Relaxed structures: Ta2NbSb

One point defect at a time was put into Ta2NbSb: Ta-on-Sb antisite; Nb-on-Ta antisite. The perfect cell has 32 atoms. Its lattice was held, and the atoms relaxed.

A neutral Ta-on-Sb antisite in Ta2NbSb (P42/mmc), 32-atom cell, relaxed in r2SCAN:
{"group": "Immm", "cell": {"a": 10.506, "b": 10.566, "c": 10.566}, "sites": [["Nb", "8n", 0.1239, 0.2485, 0.5], ["Nb", "8n", 0.1247, 0.2522, 0], ["Sb", "2a", 0, 0, 0], ["Sb", "2b", 0, 0.5, 0.5], ["Sb", "2d", 0, 0.5, 0], ["Sb", "8k", 0.25, 0.25, 0.25], ["Ta", "2c", 0, 0, 0.5], ["Ta", "8l", 0, 0.1235, 0.2518], ["Ta", "8l", 0, 0.3757, 0.2524], ["Ta", "8m", 0.2474, 0, 0.3758], ["Ta", "8m", 0.248, 0, 0.1251]]}

A neutral Ta-on-Sb antisite in Ta2NbSb (P42/mmc), 32-atom cell, relaxed in PBEsol:
{"group": "Immm", "cell": {"a": 10.436, "b": 10.496, "c": 10.496}, "sites": [["Nb", "8n", 0.124, 0.2487, 0.5], ["Nb", "8n", 0.1248, 0.2523, 0], ["Sb", "2a", 0, 0, 0], ["Sb", "2b", 0, 0.5, 0.5], ["Sb", "2d", 0, 0.5, 0], ["Sb", "8k", 0.25, 0.25, 0.25], ["Ta", "2c", 0, 0, 0.5], ["Ta", "8l", 0, 0.1236, 0.2517], ["Ta", "8l", 0, 0.3756, 0.2524], ["Ta", "8m", 0.2475, 0, 0.3757], ["Ta", "8m", 0.248, 0, 0.1252]]}

A neutral Nb-on-Ta antisite in Ta2NbSb (P42/mmc), 32-atom cell, relaxed in r2SCAN:
{"group": "Imm2", "cell": {"a": 10.506, "b": 10.566, "c": 10.566}, "sites": [["Nb", "2a", 0, 0, 0.8752], ["Nb", "8e", 0.125, 0.25, 0.2501], ["Nb", "8e", 0.1251, 0.2505, 0.7496], ["Sb", "4c", 0.2498, 0, 0.25], ["Sb", "4c", 0.2499, 0, 0.7502], ["Sb", "4d", 0, 0.2498, 0.5], ["Sb", "4d", 0, 0.2499, 0.9999], ["Ta", "2a", 0, 0, 0.1239], ["Ta", "2a", 0, 0, 0.3753], ["Ta", "2a", 0, 0, 0.6253], ["Ta", "2b", 0, 0.5, 0.1247], ["Ta", "2b", 0, 0.5, 0.3753], ["Ta", "2b", 0, 0.5, 0.6247], ["Ta", "2b", 0, 0.5, 0.8754], ["Ta", "8e", 0.2494, 0.3753, 0.5005], ["Ta", "8e", 0.25, 0.1246, 0.4999]]}

A neutral Nb-on-Ta antisite in Ta2NbSb (P42/mmc), 32-atom cell, relaxed in PBEsol:
{"group": "Imm2", "cell": {"a": 10.436, "b": 10.496, "c": 10.496}, "sites": [["Nb", "2b", 0, 0.5, 0.8752], ["Nb", "8e", 0.125, 0.25, 0.2501], ["Nb", "8e", 0.1251, 0.2495, 0.7496], ["Sb", "4c", 0.2498, 0.5, 0.7503], ["Sb", "4c", 0.2498, 0.5, 0.25], ["Sb", "4d", 0, 0.2502, 0.5], ["Sb", "4d", 0, 0.2502, 0.9998], ["Ta", "2a", 0, 0, 0.1247], ["Ta", "2a", 0, 0, 0.3753], ["Ta", "2a", 0, 0, 0.6247], ["Ta", "2a", 0, 0, 0.8754], ["Ta", "2b", 0, 0.5, 0.1238], ["Ta", "2b", 0, 0.5, 0.3753], ["Ta", "2b", 0, 0.5, 0.6254], ["Ta", "8e", 0.2495, 0.1247, 0.5004], ["Ta", "8e", 0.25, 0.1246, 0.9999]]}
